Crystal record: In3PSb2 (Cm)

In3PSb2 was derived from Ga3AsSb2 (Cm; itself made from GaSb by substitution) by replacing Ga by In, then replacing As by P.

Method
We optimised the atoms and lattice with plane-wave PBEsol in VASP, keeping the symmetry. We then ran the hybrid HSE06 (VASP) on the result.

Computing times, on virtual CPUs of a shared Intel Xeon server
Method | k-points | One run
PBEsol (VASP) | 8×8×4 | not given
mBEEF (VASP) | 8×8×4 | not given
r2SCAN (GPAW) | 8×8×4 | 2.4 min on 8 CPUs
HSE06 (VASP) | 8×8×4 | not given
One run is the wall time to compute the 6-atom cell from scratch, at fixed geometry with those k-points, plus any analysis of its bands, orbitals and charges, which differs between methods. HSE06 (VASP) takes its exact exchange from every second k-point along each axis.

The formation energy's elemental references include orthorhombic P. HSE06 tends to make a metal's bands too wide and its moments too large, so a GGA is often nearer to measurement. The density of states is a broadened average over interpolated bands, and can be 20% or more from the value at the Fermi level itself.

Properties
Method | Formation energy (eV/atom) | Volume per atom (Å³) | Density of states at E_F (states/eV per atom)
PBEsol | 0.017 | 25.18 | 0.34
HSE06 | n/a | n/a | 0.27

It has no band gap in PBEsol, and the states at the Fermi level are mainly Sb p, In p and In s. It has none in HSE06 either. r2SCAN in the program VASP has no result, as its relaxation didn't settle in 14 steps. The machine-learned potential PET-MAD-S 1.6 has no result, as it relaxes the parent to another structure.

Structure
Monoclinic, Cm (No. 8), with a = 6.350 Å, b = 5.632 Å, c = 8.492 Å, β = 95.9°
In 2a (0.510, 0, 0.090), 2a (0.240, 0, 0.752), 2a (0.976, 0, 0.376)
P 2a (0.405, 0, 0.383)
Sb 2a (0.946, 0, 0.008), 2a (0.673, 0, 0.641)